Relaxed structures: CeLaRu4

Hydrostatic pressure was applied to CeLaRu4. The atoms and the lattice relaxed at each pressure.

CeLaRu4 (F-43m), relaxed in PBEsol (VASP):
{"group": "F-43m", "cell": {"a": 7.524}, "sites": [["Ce", "4d", 0.25, 0.25, 0.75], ["La", "4a", 0, 0, 0], ["Ru", "16e", 0.1248, 0.1248, 0.3752]]}

CeLaRu4 (F-43m), at 4 GPa, relaxed in PBEsol (VASP):
{"group": "F-43m", "cell": {"a": 7.47}, "sites": [["Ce", "4d", 0.25, 0.25, 0.75], ["La", "4a", 0, 0, 0], ["Ru", "16e", 0.1248, 0.1248, 0.3752]]}

CeLaRu4 (F-43m), at 8 GPa, relaxed in PBEsol (VASP):
{"group": "F-43m", "cell": {"a": 7.42}, "sites": [["Ce", "4d", 0.25, 0.25, 0.75], ["La", "4a", 0, 0, 0], ["Ru", "16e", 0.1248, 0.1248, 0.3752]]}

CeLaRu4 (F-43m), at 12 GPa, relaxed in PBEsol (VASP):
{"group": "F-43m", "cell": {"a": 7.375}, "sites": [["Ce", "4d", 0.25, 0.25, 0.75], ["La", "4a", 0, 0, 0], ["Ru", "16e", 0.1248, 0.1248, 0.3752]]}

CeLaRu4 (F-43m), at 16 GPa, relaxed in PBEsol (VASP):
{"group": "F-43m", "cell": {"a": 7.333}, "sites": [["Ce", "4d", 0.25, 0.25, 0.75], ["La", "4a", 0, 0, 0], ["Ru", "16e", 0.1248, 0.1248, 0.3752]]}
